Relaxed structures: NbWMoC3

In NbWMoC3, every Mo atom was replaced by Ti, V or Ru. Each began in the structure of NbWMoC3, and the atoms and the lattice relaxed within its symmetry.

NbWMoC3 (Cm), relaxed in PBEsol:
{"group": "Cm", "cell": {"a": 7.612, "b": 2.929, "c": 5.832, "beta": 102.73}, "sites": [["C", "2a", 0.051, 0, 0.3798], ["C", "2a", 0.2233, 0.5, 0.0591], ["C", "2a", 0.3921, 0, 0.7284], ["Mo", "2a", 0.3345, 0, 0.3304], ["Nb", "2a", 0.1669, 0.5, 0.6661], ["W", "2a", 0.4989, 0.5, 0.0029]]}

NbWMoC3 (Cm), relaxed in r2SCAN+SOC:
{"group": "Cm", "cell": {"a": 7.649, "b": 2.949, "c": 5.871, "beta": 102.92}, "sites": [["C", "2a", 0.0506, 0, 0.3791], ["C", "2a", 0.2234, 0.5, 0.0587], ["C", "2a", 0.3923, 0, 0.7295], ["Mo", "2a", 0.3347, 0, 0.3296], ["Nb", "2a", 0.1669, 0.5, 0.6664], ["W", "2a", 0.4987, 0.5, 0.0032]]}

NbWTiC3 (Cm), relaxed in PBEsol:
{"group": "Cm", "cell": {"a": 7.513, "b": 2.96, "c": 5.949, "beta": 103.47}, "sites": [["C", "2a", 0.0566, 0, 0.3843], ["C", "2a", 0.2179, 0.5, 0.0512], ["C", "2a", 0.3917, 0, 0.7383], ["Nb", "2a", 0.1621, 0.5, 0.6672], ["Ti", "2a", 0.3378, 0, 0.3203], ["W", "2a", 0.0005, 0, 0.0055]]}

NbWTiC3 (Cm), relaxed in r2SCAN+SOC:
{"group": "Cm", "cell": {"a": 7.525, "b": 2.985, "c": 6.019, "beta": 103.65}, "sites": [["C", "2a", 0.056, 0, 0.3854], ["C", "2a", 0.2177, 0.5, 0.05], ["C", "2a", 0.3919, 0, 0.7408], ["Nb", "2a", 0.1612, 0.5, 0.6689], ["Ti", "2a", 0.3395, 0, 0.3166], ["W", "2a", 0.0004, 0, 0.0049]]}

NbWVC3 (Cm), relaxed in PBEsol:
{"group": "Cm", "cell": {"a": 7.471, "b": 2.918, "c": 5.796, "beta": 102.91}, "sites": [["C", "2a", 0.0493, 0, 0.3801], ["C", "2a", 0.2227, 0.5, 0.0638], ["C", "2a", 0.3931, 0, 0.7296], ["Nb", "2a", 0.1646, 0.5, 0.6606], ["V", "2a", 0.337, 0, 0.324], ["W", "2a", 0.4999, 0.5, 0.0085]]}

NbWVC3 (Cm), relaxed in r2SCAN+SOC:
{"group": "Cm", "cell": {"a": 7.5, "b": 2.937, "c": 5.853, "beta": 103.19}, "sites": [["C", "2a", 0.049, 0, 0.38], ["C", "2a", 0.2226, 0.5, 0.0635], ["C", "2a", 0.3933, 0, 0.7319], ["Nb", "2a", 0.1633, 0.5, 0.6619], ["V", "2a", 0.3389, 0, 0.3203], ["W", "2a", 0.4997, 0.5, 0.0091]]}

NbWRuC3 (Cm), relaxed in PBEsol:
{"group": "Cm", "cell": {"a": 7.543, "b": 2.909, "c": 5.79, "beta": 102.84}, "sites": [["C", "2a", 0.049, 0, 0.3813], ["C", "2a", 0.2253, 0.5, 0.0569], ["C", "2a", 0.3919, 0, 0.7302], ["Nb", "2a", 0.1667, 0.5, 0.6645], ["Ru", "2a", 0.3332, 0, 0.3306], ["W", "2a", 0.0006, 0, 0.0032]]}

NbWRuC3 (Cm), relaxed in r2SCAN+SOC:
{"group": "Cm", "cell": {"a": 7.579, "b": 2.927, "c": 5.829, "beta": 102.97}, "sites": [["C", "2a", 0.0491, 0, 0.3805], ["C", "2a", 0.2253, 0.5, 0.0562], ["C", "2a", 0.392, 0, 0.732], ["Nb", "2a", 0.1663, 0.5, 0.6648], ["Ru", "2a", 0.3333, 0, 0.3295], ["W", "2a", 0.0006, 0, 0.0036]]}
